Ni2CuSn4 (R-3m)

The starting structure is a calculated one from the Open Quantum Materials Database.

r2SCAN: meta-GGA DFT (our DFT code), gave the structure
PBEsol: plane-wave DFT (our DFT code), relaxed for itself
PET-OMat-S: machine-learned potential, relaxed for itself

Computing times, on virtual CPUs of a shared Intel Xeon server
Method | k-points | One run
r2SCAN (our DFT code) | 10×10×10 | 1.7 min on 2 CPUs
r2SCAN (VASP) | 10×10×10 | not given
PBEsol (our DFT code) | 10×10×10 | 2.4 min on 1 CPU
r2SCAN (our DFT code, second run) | 10×10×10 | 3.6 min on 2 CPUs
HSE06 (our DFT code) | 10×10×10 | 1.8 min on 16 CPUs
HSE12s (our DFT code) | 10×10×10 | 2 min on 16 CPUs
PET-OMat-S | n/a | under 1 s on 1 CPU
PBEsol+DMFT (w2dynamics) | 10×10×10 | not given
One run is the wall time to compute the 7-atom cell from scratch, at fixed geometry with those k-points, plus any analysis of its bands, orbitals and charges, which differs between methods. DMFT's k-points and times are for primitive cells, which can have fewer atoms, and one run covers its bands and all the iterations of its loop.

The properties listed below are for a state with no moment on Ni. The density of states is a broadened average over interpolated bands, and can be 20% or more from the value at the Fermi level itself.

Formation energy (eV/atom): r2SCAN gives −0.121, PBEsol gives −0.212, PET-OMat-S gives −0.164
Volume per atom (Å³): r2SCAN gives 18.64, PBEsol gives 18.37, PET-OMat-S gives 19.21
Bulk modulus (GPa): PBEsol gives 102, PET-OMat-S gives 86
Density of states at E_F (states/eV per atom): r2SCAN gives 0.32, PBEsol gives 0.35
Shear modulus (GPa): PBEsol gives 47, PET-OMat-S gives 38
Debye temperature from elasticity (K): PBEsol gives 296, PET-OMat-S gives 270
Highest phonon at Γ (cm⁻¹): PBEsol gives 231, PET-OMat-S gives 219

It has no band gap in r2SCAN, and the states at the Fermi level are mainly Sn p and Ni d. It has none in HSE06 or HSE12s either. Dynamical mean-field theory (PBEsol+DMFT in w2dynamics; U = 8.5 eV and J = 0.93 eV on Ni d) describes the paramagnet at 600 K. Such results depend on U and J. The paramagnet is a Fermi liquid. It has a mass enhancement of 1.1 and no large unscreened d moment.

At 0 K, PBEsol finds no imaginary vibration at the zone centre.

The crystal is trigonal (R-3m). Its primitive cell in fractional coordinates:
a, b, c = 4.177, 4.177, 8.963 Å; α, β, γ = 90°, 103.48°, 120°
Ni 0.1927 0.0964 0.2891
Ni 0.8073 0.9036 0.7109
Cu 0 0 0
Sn 0.4033 0.2017 0.605
Sn 0.5967 0.7983 0.395
Sn 0.7678 0.3839 0.1517
Sn 0.2322 0.6161 0.8483